Relaxed structures: Ti4GeN2

In Ti4GeN2, every Ge atom was replaced by Sn or Pb. Each began in the structure of Ti4GeN2, and the atoms and the lattice relaxed within its symmetry.

Ti4SnN2 (Cmcm), relaxed in PBEsol (VASP):
{"group": "Cmcm", "cell": {"a": 3.191, "b": 10.473, "c": 10.888}, "sites": [["N", "8f", 0, 0.3673, 0.559], ["Sn", "4c", 0, 0.1086, 0.75], ["Ti", "4a", 0, 0, 0], ["Ti", "4c", 0, 0.4011, 0.75], ["Ti", "8f", 0, 0.251, 0.097]]}

Ti4PbN2 (Cmcm), relaxed in PBEsol (VASP):
{"group": "Cmcm", "cell": {"a": 3.211, "b": 10.583, "c": 10.937}, "sites": [["N", "8f", 0, 0.3675, 0.5583], ["Pb", "4c", 0, 0.1075, 0.75], ["Ti", "4a", 0, 0, 0], ["Ti", "4c", 0, 0.3983, 0.75], ["Ti", "8f", 0, 0.2482, 0.0957]]}

Ti4PbN2 (Cmcm), held on the lattice of Ti4GeN2, relaxed in r2SCAN (VASP):
{"group": "Cmcm", "cell": {"a": 3.189, "b": 10.204, "c": 10.631}, "sites": [["N", "8f", 0, 0.3691, 0.5583], ["Pb", "4c", 0, 0.1072, 0.75], ["Ti", "4a", 0, 0, 0], ["Ti", "4c", 0, 0.4004, 0.75], ["Ti", "8f", 0, 0.2498, 0.0976]]}

Ti4PbN2 (Cmcm), held on the lattice of Ti4GeN2, relaxed in PBEsol (VASP):
{"group": "Cmcm", "cell": {"a": 3.158, "b": 10.104, "c": 10.585}, "sites": [["N", "8f", 0, 0.3695, 0.5582], ["Pb", "4c", 0, 0.1075, 0.75], ["Ti", "4a", 0, 0, 0], ["Ti", "4c", 0, 0.3999, 0.75], ["Ti", "8f", 0, 0.2499, 0.0972]]}
